Relaxed structures: Ba2Y2AgAuSe2Te4

In Ba2Y2AgAuSe2Te4, every Y atom was replaced by In, La or Lu. Each began in the structure of Ba2Y2AgAuSe2Te4, and the atoms and the lattice relaxed within its symmetry.

Ba2Y2AgAuSe2Te4 (Amm2), relaxed in PBEsol:
{"group": "Amm2", "cell": {"a": 10.825, "b": 4.369, "c": 14.615}, "sites": [["Ag", "2b", 0.5, 0, 0.5271], ["Au", "2a", 0, 0, 0.4711], ["Ba", "2a", 0, 0, 0.7387], ["Ba", "2b", 0.5, 0, 0.2619], ["Se", "2a", 0, 0, 0.0744], ["Se", "2b", 0.5, 0, 0.9264], ["Te", "4c", 0.1984, 0, 0.3561], ["Te", "4c", 0.3009, 0, 0.6439], ["Y", "4c", 0.2472, 0, 0.0002]]}

Ba2La2AgAuSe2Te4 (Amm2), held on the lattice of Ba2Y2AgAuSe2Te4, relaxed in PBEsol:
{"group": "Amm2", "cell": {"a": 10.824, "b": 4.371, "c": 14.611}, "sites": [["Ag", "2b", 0.5, 0, 0.5272], ["Au", "2a", 0, 0, 0.4719], ["Ba", "2a", 0, 0, 0.7347], ["Ba", "2b", 0.5, 0, 0.2655], ["La", "4c", 0.2478, 0, 0.9999], ["Se", "2a", 0, 0, 0.0774], ["Se", "2b", 0.5, 0, 0.9238], ["Te", "4c", 0.1907, 0, 0.3491], ["Te", "4c", 0.3082, 0, 0.6507]]}
